AgAuSn2 (P4/mmm)

This crystal was modelled from AgInSn2 (P4/mmm) by replacing In by Au.

Structure relaxed by r2SCAN in our DFT code. Relaxed separately: the hybrid HSE06 (our DFT code), PBEsol (our DFT code) and r2SCAN+rVV10+SOC (our DFT code).

Computing times, on virtual CPUs of a shared AMD EPYC server
Method | k-points | One run
r2SCAN (our DFT code) | 11×11×4 | 54 s on 1 CPU
r2SCAN (VASP) | 11×11×4 | not given
PBEsol (our DFT code) | 11×11×4 | 29 s on 1 CPU
r2SCAN+rVV10+SOC (our DFT code) | 11×11×4 | 70 s on 1 CPU
SCAN+rVV10 (VASP) | 11×11×4 | not given
HSE06 (our DFT code) | 9×9×3 | 47 s on 2 CPUs
HSEsol (our DFT code) | 9×9×3 | 30 s on 2 CPUs
RPA@r2SCAN (VASP) | n/a | not given
One run is the wall time to compute the 4-atom cell from scratch, at fixed geometry with those k-points, plus any analysis of its bands, orbitals and charges, which differs between methods. The RPA's time for a cell covers about twenty starts of its program, on the primitive cell and several k-meshes, which count as one run.

A machine-learned potential finds that this structure, once disturbed, distorts and gains at least 84 meV per atom. HSE06 tends to make a metal's bands too wide and its moments too large, so a GGA is often nearer to measurement. The density of states is a broadened average over interpolated bands, and can be 20% or more from the value at the Fermi level itself.

The crystal is tetragonal (P4/mmm). Its primitive cell in fractional coordinates:
a, b, c = 3.241, 3.241, 8.247 Å; α, β, γ = 90°, 90°, 90°
Ag 0 0 0
Au 0 0 0.5
Sn 0.5 0.5 0.2569
Sn 0.5 0.5 0.7431

At 0 K, r2SCAN finds no imaginary vibration at the zone centre, though HSE06 finds almost no stiffness against one strain. In r2SCAN it is unstable against its elements. The RPA's numerical error is about 5 meV per atom in a crystal with a clear gap and 15 in one without, or at times three times that, so it doesn't resolve smaller differences. In RPA@r2SCAN (VASP), at the r2SCAN geometry, this crystal's formation energy from the elements is 0.090 eV/atom.

Formation energy (eV/atom): r2SCAN gives 0.139, HSE06 gives 0.079, PBEsol gives 0.007, r2SCAN+rVV10+SOC gives 0.126
Volume per atom (Å³): r2SCAN gives 21.66, HSE06 gives 21.93, PBEsol gives 21.03, r2SCAN+rVV10+SOC gives 21.17
Bulk modulus (GPa): PBEsol gives 82
Density of states at E_F (states/eV per atom): r2SCAN gives 0.40, HSE06 gives 0.35, PBEsol gives 0.45, r2SCAN+rVV10+SOC gives 0.39
Shear modulus (GPa): PBEsol gives 5
Debye temperature from elasticity (K): PBEsol gives 81
Highest phonon at Γ (cm⁻¹): r2SCAN gives 104, HSE06 gives 99, PBEsol gives 113

It has no band gap in r2SCAN. It has none in HSE06 or HSEsol either.